Relaxed structures: Hf2TiSiO8

Hydrostatic pressure was applied to Hf2TiSiO8. The atoms and the lattice relaxed at each pressure.

Hf2TiSiO8 (I-4m2), relaxed in r2SCAN (our DFT code):
{"group": "I-4m2", "cell": {"a": 6.675, "c": 6.174}, "sites": [["Hf", "2a", 0, 0, 0], ["Hf", "2c", 0, 0.5, 0.25], ["O", "8i", 0, 0.1835, 0.3249], ["O", "8i", 0, 0.307, 0.9506], ["Si", "2b", 0, 0, 0.5], ["Ti", "2d", 0, 0.5, 0.75]]}

Hf2TiSiO8 (I-4m2), relaxed in TM (VASP):
{"group": "I-4m2", "cell": {"a": 6.667, "c": 6.186}, "sites": [["Hf", "2a", 0, 0, 0], ["Hf", "2c", 0, 0.5, 0.25], ["O", "8i", 0, 0.1843, 0.3235], ["O", "8i", 0, 0.3063, 0.9523], ["Si", "2b", 0, 0, 0.5], ["Ti", "2d", 0, 0.5, 0.75]]}

Hf2TiSiO8 (I-4m2), at 3 GPa, relaxed in r2SCAN (our DFT code):
{"group": "I-4m2", "cell": {"a": 6.642, "c": 6.154}, "sites": [["Hf", "2a", 0, 0, 0], ["Hf", "2c", 0, 0.5, 0.25], ["O", "8i", 0, 0.1839, 0.3249], ["O", "8i", 0, 0.3068, 0.9507], ["Si", "2b", 0, 0, 0.5], ["Ti", "2d", 0, 0.5, 0.75]]}

Hf2TiSiO8 (I-4m2), at 3 GPa, relaxed in PBEsol (our DFT code):
{"group": "I-4m2", "cell": {"a": 6.639, "c": 6.131}, "sites": [["Hf", "2a", 0, 0, 0], ["Hf", "2c", 0, 0.5, 0.25], ["O", "8i", 0, 0.1841, 0.3228], ["O", "8i", 0, 0.307, 0.9512], ["Si", "2b", 0, 0, 0.5], ["Ti", "2d", 0, 0.5, 0.75]]}

Hf2TiSiO8 (I-4m2), at 3 GPa, relaxed in TM (VASP):
{"group": "I-4m2", "cell": {"a": 6.634, "c": 6.164}, "sites": [["Hf", "2a", 0, 0, 0], ["Hf", "2c", 0, 0.5, 0.25], ["O", "8i", 0, 0.1847, 0.3235], ["O", "8i", 0, 0.3061, 0.9523], ["Si", "2b", 0, 0, 0.5], ["Ti", "2d", 0, 0.5, 0.75]]}

Hf2TiSiO8 (I-4m2), at 6 GPa, relaxed in r2SCAN (our DFT code):
{"group": "I-4m2", "cell": {"a": 6.611, "c": 6.135}, "sites": [["Hf", "2a", 0, 0, 0], ["Hf", "2c", 0, 0.5, 0.25], ["O", "8i", 0, 0.1843, 0.3248], ["O", "8i", 0, 0.3066, 0.9508], ["Si", "2b", 0, 0, 0.5], ["Ti", "2d", 0, 0.5, 0.75]]}

Hf2TiSiO8 (I-4m2), at 6 GPa, relaxed in PBEsol (our DFT code):
{"group": "I-4m2", "cell": {"a": 6.607, "c": 6.112}, "sites": [["Hf", "2a", 0, 0, 0], ["Hf", "2c", 0, 0.5, 0.25], ["O", "8i", 0, 0.1845, 0.3228], ["O", "8i", 0, 0.3068, 0.9513], ["Si", "2b", 0, 0, 0.5], ["Ti", "2d", 0, 0.5, 0.75]]}

Hf2TiSiO8 (I-4m2), at 6 GPa, relaxed in TM (VASP):
{"group": "I-4m2", "cell": {"a": 6.603, "c": 6.144}, "sites": [["Hf", "2a", 0, 0, 0], ["Hf", "2c", 0, 0.5, 0.25], ["O", "8i", 0, 0.185, 0.3235], ["O", "8i", 0, 0.306, 0.9524], ["Si", "2b", 0, 0, 0.5], ["Ti", "2d", 0, 0.5, 0.75]]}

Hf2TiSiO8 (I-4m2), at 9 GPa, relaxed in r2SCAN (our DFT code):
{"group": "I-4m2", "cell": {"a": 6.583, "c": 6.116}, "sites": [["Hf", "2a", 0, 0, 0], ["Hf", "2c", 0, 0.5, 0.25], ["O", "8i", 0, 0.1846, 0.3248], ["O", "8i", 0, 0.3065, 0.9509], ["Si", "2b", 0, 0, 0.5], ["Ti", "2d", 0, 0.5, 0.75]]}

Hf2TiSiO8 (I-4m2), at 9 GPa, relaxed in PBEsol (our DFT code):
{"group": "I-4m2", "cell": {"a": 6.577, "c": 6.093}, "sites": [["Hf", "2a", 0, 0, 0], ["Hf", "2c", 0, 0.5, 0.25], ["O", "8i", 0, 0.1848, 0.3228], ["O", "8i", 0, 0.3067, 0.9514], ["Si", "2b", 0, 0, 0.5], ["Ti", "2d", 0, 0.5, 0.75]]}

Hf2TiSiO8 (I-4m2), at 9 GPa, relaxed in TM (VASP):
{"group": "I-4m2", "cell": {"a": 6.574, "c": 6.125}, "sites": [["Hf", "2a", 0, 0, 0], ["Hf", "2c", 0, 0.5, 0.25], ["O", "8i", 0, 0.1853, 0.3235], ["O", "8i", 0, 0.3059, 0.9525], ["Si", "2b", 0, 0, 0.5], ["Ti", "2d", 0, 0.5, 0.75]]}
